Magnetic moments of CoVOF5 (P31)

The starting structure is that of V2OF5 (P31), with the V on one of its sites replaced by Co.

VASP relaxed the atoms and the lattice in PBE+U, with PBE PAW potentials (O, F, V_pv, Co), a 520 eV cutoff, Gaussian smearing of 0.05 eV, U = 3.25 eV on V d, U = 3.32 eV on Co d and 5×5×2 k-points along the computed cell's own vectors. r2SCAN was run once at that geometry, with no U, from the same starting spins. The spins are collinear and spin–orbit coupling is left out, so no moment has an orbital part. An atom's moment is the part within a sphere round it, so the atoms' moments needn't add up to the cell's. In a test, such moments on V to Ni lay typically 0.2 to 0.4 μB from measured ordered moments. In a test, a search of spin orders like the one below ended with antiparallel spins for three in four known antiferromagnets, and with parallel ones for seven in eight ferromagnets.

Computing times, on virtual CPUs of a shared Intel Xeon server
Method | k-points | Work | Runs | Total CPU time
PBE+U (VASP) | 5×5×2 | 1 cell of 24 atoms, relaxed | 17 | 51 h
r2SCAN (VASP) | 5×5×2 | 1 cell of 24 atoms, fixed geometry | 1 | 2.6 h
A total includes any relaxation, mostly from another method's geometry, and further runs for band edges, spin states, other properties or references, whose cells and meshes can differ.

The PBE+U formation energy is against the pure elements, each relaxed by the same method but with no U on V or Co. It includes the fitted corrections of Wang et al. (2021) that the Materials Project uses: −0.687 eV for each O, −0.462 eV for each F, −1.700 eV for each V and −1.638 eV for each Co. In a test on known compounds, such values lay typically 0.05 eV per atom from measured enthalpies, and over 0.18 in one case of ten. It doesn't show whether the crystal is stable against other compounds.

The crystal is trigonal (P31). Its 24-atom cell in POSCAR format:
CoVOF5
1.0
5.3159 0 0
-2.6579 4.6037 0
0 0 13.3973
O F V Co
3 15 3 3
Direct
0.5821 0.2175 0.7452
0.6354 0.4179 0.4119
0.7825 0.3646 0.0786
0.3995 0.0972 0.2514
0.6978 0.6005 0.918
0.9028 0.3022 0.5847
0.4225 0.6667 0.7439
0.9802 0.0657 0.7456
0.0855 0.0198 0.4123
0.3333 0.7558 0.0773
0.2442 0.5775 0.4106
0.9343 0.9145 0.079
0.2491 0.9913 0.9223
0.3507 0.913 0.5839
0.0087 0.2578 0.2556
0.5623 0.6493 0.2505
0.087 0.4377 0.9172
0.7422 0.7509 0.5889
0.6565 0.0121 0.6734
0.9879 0.6444 0.0067
0.3556 0.3435 0.3401
0.3383 0.3205 0.8341
0.6795 0.0178 0.1675
0.9822 0.6617 0.5008

Spin moments in μB, in the same order of atoms:
PBE+U: 0.02 0.02 0.02 0.02 0.02 0.02 0.02 0.02 0.02 0.02 0.02 0.02 0.04 0.02 0.04 0.02 0.02 0.04 0.05 0.05 0.05 2.79 2.79 2.79
r2SCAN: 0.07 0.07 0.07 0.03 0.03 0.03 0.03 0.03 0.03 0.03 0.03 0.03 0.06 0.03 0.06 0.03 0.03 0.06 −0.06 −0.06 −0.06 2.80 2.80 2.80

Net spin moment of the 24-atom cell: PBE+U gives 9.00 μB, r2SCAN gives 9.00 μB
Formation energy: PBE+U gives −2.604 eV/atom
Volume: PBE+U gives 13.66 Å³ per atom

In PBE+U the state given has parallel spins, and a gap at the computed k-points. Its spins started with sizes of 3 μB on V and 4 μB on Co. The crystal was first relaxed from a start with parallel spins, and one other pattern of signs was then tried at that geometry. The first state is the one given. The other had antiparallel spins that don't cancel, with a net moment of 3.00 μB for this cell, and lay 94 meV per atom of Co above it. An order that wasn't tried may lie lower. The same was done from low starting moments on Co, which ended 112 meV per atom higher, with up to 0.9 μB on Co. The relaxation kept the symmetry of the atoms and their starting spins. Any distortions of under 0.02 Å were then averaged out.